Relaxed structures: Zr3AlO

One point defect at a time was put into Zr3AlO: O vacancy; Al vacancy; H interstitial. The perfect cell has 30 atoms. Its lattice was held, and the atoms relaxed.

A neutral O vacancy in Zr3AlO (Cmcm), 30-atom cell, relaxed in r2SCAN:
{"group": "C2/m", "cell": {"a": 11.43, "b": 10.172, "c": 8.899, "beta": 90.0}, "sites": [["Al", "4i", 0.2497, 0.5, 0.2472], ["Al", "8j", 0.2456, 0.1649, 0.2524], ["O", "2c", 0, 0, 0.5], ["O", "4g", 0, 0.3363, 0], ["O", "4h", 0, 0.3326, 0.5], ["Zr", "4i", 0.0406, 0, 0.2405], ["Zr", "4i", 0.1314, 0.5, 0.5431], ["Zr", "4i", 0.1325, 0.5, 0.9537], ["Zr", "8j", 0.0467, 0.3337, 0.2496], ["Zr", "8j", 0.1314, 0.1661, 0.5405], ["Zr", "8j", 0.1344, 0.1768, 0.9572]]}

A neutral O vacancy in Zr3AlO (Cmcm), 30-atom cell, relaxed in PBEsol:
{"group": "C2/m", "cell": {"a": 11.273, "b": 10.107, "c": 8.873, "beta": 90.0}, "sites": [["Al", "4i", 0.2494, 0, 0.7527], ["Al", "8j", 0.2468, 0.1646, 0.2524], ["O", "2c", 0, 0, 0.5], ["O", "4g", 0, 0.3351, 0], ["O", "4h", 0, 0.3326, 0.5], ["Zr", "4i", 0.0387, 0, 0.2403], ["Zr", "4i", 0.1302, 0.5, 0.5409], ["Zr", "4i", 0.1312, 0.5, 0.956], ["Zr", "8j", 0.0448, 0.3335, 0.2493], ["Zr", "8j", 0.1304, 0.1661, 0.5388], ["Zr", "8j", 0.1344, 0.1764, 0.959]]}

A neutral Al vacancy in Zr3AlO (Cmcm), 30-atom cell, relaxed in r2SCAN:
{"group": "Amm2", "cell": {"a": 8.899, "b": 10.172, "c": 11.43}, "sites": [["Al", "2b", 0.5, 0, 0.5851], ["Al", "4d", 0, 0.1655, 0.5787], ["Al", "4e", 0.5, 0.163, 0.0899], ["O", "4c", 0.2458, 0, 0.3331], ["O", "8f", 0.2494, 0.1715, 0.831], ["Zr", "2a", 0, 0, 0.3845], ["Zr", "2b", 0.5, 0, 0.2917], ["Zr", "4c", 0.2042, 0, 0.7037], ["Zr", "4c", 0.3008, 0, 0.96], ["Zr", "4d", 0, 0.1612, 0.8849], ["Zr", "4e", 0.5, 0.1685, 0.7836], ["Zr", "8f", 0.199, 0.1641, 0.2002], ["Zr", "8f", 0.292, 0.1704, 0.4666]]}

A neutral Al vacancy in Zr3AlO (Cmcm), 30-atom cell, relaxed in PBEsol:
{"group": "Amm2", "cell": {"a": 8.873, "b": 10.107, "c": 11.273}, "sites": [["Al", "2b", 0.5, 0, 0.5843], ["Al", "4d", 0, 0.1646, 0.58], ["Al", "4e", 0.5, 0.1644, 0.0886], ["O", "4c", 0.2463, 0, 0.333], ["O", "8f", 0.2491, 0.1709, 0.8311], ["Zr", "2a", 0, 0, 0.3824], ["Zr", "2b", 0.5, 0, 0.2927], ["Zr", "4c", 0.2063, 0, 0.7044], ["Zr", "4c", 0.2984, 0, 0.9599], ["Zr", "4d", 0, 0.1615, 0.8834], ["Zr", "4e", 0.5, 0.1683, 0.7865], ["Zr", "8f", 0.2008, 0.1643, 0.2011], ["Zr", "8f", 0.2901, 0.1697, 0.4652]]}

A neutral H interstitial in Zr3AlO (Cmcm), 30-atom cell, relaxed in r2SCAN:
{"group": "Amm2", "cell": {"a": 8.899, "b": 10.172, "c": 11.43}, "sites": [["Al", "2a", 0, 0, 0.0813], ["Al", "2b", 0.5, 0, 0.5926], ["Al", "4d", 0, 0.1671, 0.5799], ["Al", "4e", 0.5, 0.1684, 0.0924], ["H", "2b", 0.5, 0, 0.8868], ["O", "4c", 0.2502, 0, 0.3359], ["O", "8f", 0.2497, 0.1656, 0.8358], ["Zr", "2a", 0, 0, 0.3823], ["Zr", "2b", 0.5, 0, 0.288], ["Zr", "4c", 0.202, 0, 0.7012], ["Zr", "4c", 0.295, 0, 0.9712], ["Zr", "4d", 0, 0.1663, 0.8826], ["Zr", "4e", 0.5, 0.1688, 0.7887], ["Zr", "8f", 0.2042, 0.1669, 0.2027], ["Zr", "8f", 0.2965, 0.1661, 0.4689]]}

A neutral H interstitial in Zr3AlO (Cmcm), 30-atom cell, relaxed in PBEsol:
{"group": "Amm2", "cell": {"a": 8.873, "b": 10.107, "c": 11.273}, "sites": [["Al", "2a", 0, 0, 0.0827], ["Al", "2b", 0.5, 0, 0.5909], ["Al", "4d", 0, 0.1667, 0.5812], ["Al", "4e", 0.5, 0.1687, 0.0907], ["H", "2b", 0.5, 0, 0.8904], ["O", "4c", 0.2501, 0, 0.3356], ["O", "8f", 0.2494, 0.1661, 0.8357], ["Zr", "2a", 0, 0, 0.3803], ["Zr", "2b", 0.5, 0, 0.2891], ["Zr", "4c", 0.2042, 0, 0.703], ["Zr", "4c", 0.2928, 0, 0.9691], ["Zr", "4d", 0, 0.1665, 0.8812], ["Zr", "4e", 0.5, 0.1685, 0.7909], ["Zr", "8f", 0.2062, 0.167, 0.204], ["Zr", "8f", 0.2941, 0.1659, 0.4671]]}
